Crystal record: NaSnBr3 (P1)

NaSnBr3 was derived from NaSnBr3 (Cmc21) by rearranging the Na and Sn atoms into a pattern of space group P1.

rev-vdW-DF2: plane-wave DFT (VASP), gave the structure
G0W0@r2SCAN: many-body GW (VASP), at the rev-vdW-DF2 geometry

Computing times, on virtual CPUs of a shared Intel Xeon server
Method | k-points | One run
rev-vdW-DF2 (VASP) | 3×3×2 | 4.9 min on 12 CPUs
r2SCAN+rVV10 (VASP) | 3×3×2 | 7.4 min on 6 CPUs
HLE17 (VASP) | 3×3×2 | 7.8 min on 6 CPUs
B1WC (VASP) | 2×2×1 | 95 s on 16 CPUs
HSE06 (VASP) | 2×2×1 | 2.4 min on 16 CPUs
G0W0@r2SCAN (VASP) | 2×2×2 | 42 min on 16 CPUs
One run is the wall time to compute the 20-atom cell from scratch, at fixed geometry with those k-points, plus any analysis of its bands, orbitals and charges, which differs between methods.

The G0W0@r2SCAN gap is rough, as its basis and k-mesh aren't fully converged. The formation energy's elemental references include the Br2 molecule.

Triclinic, P1 (No. 1), with a = 8.568 Å, b = 8.574 Å, c = 10.264 Å, α = 77.7°, β = 89.7°, γ = 60.0°
Na (0.658, 0.812, 0.6931), (0.165, 0.310, 0.6931), (0.588, 0.437, 0.3081), (0.590, 0.941, 0.3058)
Sn (0.083, 0.944, 0.3025), (0.079, 0.449, 0.2943), (0.664, 0.313, 0.7063), (0.165, 0.811, 0.6975)
Br (0.864, 0.918, 0.8500), (0.345, 0.437, 0.8560), (0.737, 0.653, 0.1551), (0.227, 0.152, 0.1469), (0.482, 0.698, 0.5003), (0.947, 0.228, 0.5012), (0.947, 0.697, 0.4981), (0.462, 0.199, 0.4997), (0.745, 0.150, 0.1593), (0.227, 0.671, 0.1508), (0.850, 0.424, 0.8417), (0.344, 0.922, 0.8402)

Method | Band gap (eV) | Formation energy (eV/atom) | Volume per atom (Å³) | Harmonic-mean electron mass (m_e)
rev-vdW-DF2 | 2.12 | −1.302 | 31.68 | 0.539
G0W0@r2SCAN | 3.49 | n/a | n/a | n/a

In rev-vdW-DF2 the gap is indirect; the valence edge is mainly Br p and Sn s; the conduction edge is mainly Sn p.